Relaxed structures: Fe2Co3

Films of Fe2Co3 with (10-11) faces were cut to different thicknesses. Each has the bulk's composition, and bare surfaces. Indices refer to the conventional cell of the ordered crystal (R-3m). On the cubic axes of the simpler crystal in which Fe and Co aren't told apart, (10-11) is of the type {733}. The in-plane lattice was held at the bulk's, and all atoms relaxed.

Fe2Co3 (R-3m), spin-polarized, not the ground state, relaxed in PBEsol:
{"group": "R-3m", "cell": {"a": 2.453, "c": 30.315}, "sites": [["Co", "3a", 0, 0, 0], ["Co", "6c", 0, 0, 0.3993], ["Fe", "6c", 0, 0, 0.2009]]}

The (10-11) surface of Fe2Co3 (R-3m), 4.2 Å film, spin-polarized, not the ground state, relaxed in PBEsol:
10
Lattice="10.2056 -0.0001 0 -0.2948 2.4354 0 0 0 16.8127" pbc="T T F"
Co 7.826 2.183 6.661
Fe 3.855 0.467 6.991
Co 9.886 1.197 7.414
Fe 5.736 1.93 7.649
Co 1.777 0.215 8.099
Co 7.839 0.949 8.713
Fe 3.586 1.67 9.163
Co 9.641 2.403 9.399
Fe 5.761 0.697 9.821
Co 1.495 1.416 10.152

The (10-11) surface of Fe2Co3 (R-3m), 6.4 Å film, spin-polarized, not the ground state, relaxed in PBEsol:
15
Lattice="10.2056 -0.0001 0 -0.2948 2.4354 0 0 0 18.9326" pbc="T T F"
Co 7.935 2.196 6.54
Fe 3.912 0.474 7.115
Co 9.959 1.206 7.398
Fe 5.829 1.941 7.544
Co 1.796 0.217 8.196
Co 7.885 0.955 8.582
Fe 3.572 1.668 9.211
Co 9.616 2.4 9.466
Fe 5.749 0.696 9.722
Co 1.436 1.409 10.351
Co 7.525 2.146 10.737
Fe 3.492 0.423 11.389
Co 9.568 1.158 11.535
Fe 5.409 1.89 11.818
Co 1.386 0.168 12.392

The (10-11) surface of Fe2Co3 (R-3m), 8.5 Å film, spin-polarized, not the ground state, relaxed in PBEsol:
20
Lattice="10.2056 -0.0001 0 -0.2948 2.4354 0 0 0 21.0525" pbc="T T F"
Co 7.874 2.189 6.585
Fe 3.85 0.466 6.939
Co 9.912 1.2 7.409
Fe 5.751 1.932 7.568
Co 1.768 0.214 8.136
Co 7.827 0.947 8.611
Fe 3.581 1.669 9.044
Co 9.602 2.398 9.45
Fe 5.748 0.696 9.818
Co 1.48 1.415 10.271
Co 7.546 2.149 10.782
Fe 3.573 0.433 11.234
Co 9.63 1.166 11.602
Fe 5.445 1.895 12.009
Co 1.495 0.181 12.441
Co 7.553 0.914 12.917
Fe 3.276 1.632 13.485
Co 9.32 2.364 13.643
Fe 5.471 0.662 14.113
Co 1.152 1.375 14.467
